Relaxed structures: BiSb3P4S4

In BiSb3P4S4, every S atom was replaced by O, Se or Te. Each began in the structure of BiSb3P4S4, and the atoms and the lattice relaxed within its symmetry.

BiSb3P4O4 (P1), relaxed in rVV10:
12
Lattice="2.2147 5.0463 0.135 2.6109 -3.4821 -4.7975 -5.3736 2.3348 -5.0115" pbc="T T T"
O -1.978 3.473 -8.02
O 0.866 2.296 -6.974
Sb -1.569 0.354 -6.672
P 1.658 -0.827 -4.889
Bi -5.195 2.441 -4.94
P -1.21 4.562 -4.932
Sb -0.172 2.066 -4.773
O -1.7 1.53 -3.268
P 2.43 -0.077 -2.87
P -0.447 5.35 -2.91
O 1.12 0.318 -2.142
Sb 0.895 3.427 -1.721

BiSb3P4Se4 (P1), held on the lattice of BiSb3P4S4, relaxed in r2SCAN+D3(BJ):
12
Lattice="2.3256 5.5322 -0.135 2.3213 -3.3631 -6.2737 -4.3803 2.2663 -6.3699" pbc="T T T"
P -1.573 2.241 -10.987
Se 1.467 1.961 -9.282
Sb -1.38 0.367 -7.982
Sb 0.224 2.293 -6.379
Bi -4.24 2.468 -6.358
P -0.874 5.487 -6.392
P 1.335 -0.052 -6.243
P 0.58 5.462 -4.756
Se -1.23 2.112 -4.266
Se 3.232 2.151 -4.227
Se 1.381 -0.294 -2.877
Sb 0.793 3.761 -1.733
